Tetragonal ScTa2Al4 from first principles

ScTa2Al4 was modelled from ZrTa2Al4 (I4/mmm) by replacing Zr by Sc.

How was it computed?
Structure relaxed by r2SCAN in our DFT code. Relaxed separately: the hybrid HSE06 (our DFT code).

Computing times, on virtual CPUs of a shared AMD EPYC server
Method | k-points | One run
r2SCAN (our DFT code) | 9×9×9 | 42 s on 1 CPU
r2SCAN+SOC (our DFT code) | 9×9×9 | 68 s on 1 CPU
MS-B86bl (VASP) | 9×9×9 | not given
HSE06 (our DFT code) | 7×7×7 | 29 s on 4 CPUs
One run is the wall time to compute the 7-atom cell from scratch, at fixed geometry with those k-points, plus any analysis of its bands, orbitals and charges, which differs between methods.

The resistivity is only the part that phonons cause in a perfect, ordered crystal, by the Boltzmann equation with harmonic phonons and no thermal expansion. In tests, half of 74 compounds measured 1.1 to 2 times r2SCAN's value, or 1.2 to 2.1 times PBEsol's, in part from their defects. A quarter measured more, carbides often several times as much, and a few about a third less than was computed. Spin-orbit coupling is left out, and can matter with Ta: in tests with Ta, W, Re, Ir and Pt, leaving it out put the resistivity 4 to 36% low. The mean over directions is the inverse of the mean conductivity, and is near a polycrystal's value. HSE06 tends to make a metal's bands too wide and its moments too large, so a GGA is often nearer to measurement.

What does the calculation predict?
Property | Method and value
Formation energy (eV/atom) | r2SCAN gives −0.397, HSE06 gives −0.422
Volume per atom (Å³) | r2SCAN gives 17.64, HSE06 gives 17.65
Resistivity from phonons at 300 K (mean over directions), in μΩ cm | r2SCAN gives 19.9
Bulk modulus (GPa) | HSE06 gives 133

It has no band gap in r2SCAN, and the states at the Fermi level are mainly Ta d, Sc d and Al p. It has none in HSE06 either.

What is known of its stability?
At 0 K, r2SCAN finds no imaginary vibration in a supercell of 56 atoms, though the machine-learned potential SevenNet-0 finds it unstable, with imaginary vibration in a supercell of 56 atoms (down to 29i cm⁻¹).

Where are the atoms?
data_ScTa2Al4
_symmetry_space_group_name_H-M 'I4/mmm'
_symmetry_Int_Tables_number 139
_cell_length_a 6.748
_cell_length_b 6.748
_cell_length_c 5.423
_cell_angle_alpha 90
_cell_angle_beta 90
_cell_angle_gamma 90
loop_
_atom_site_label
_atom_site_fract_x
_atom_site_fract_y
_atom_site_fract_z
Al1 0.303 0.303 0
Sc1 0 0 0
Ta1 0 0.5 0.25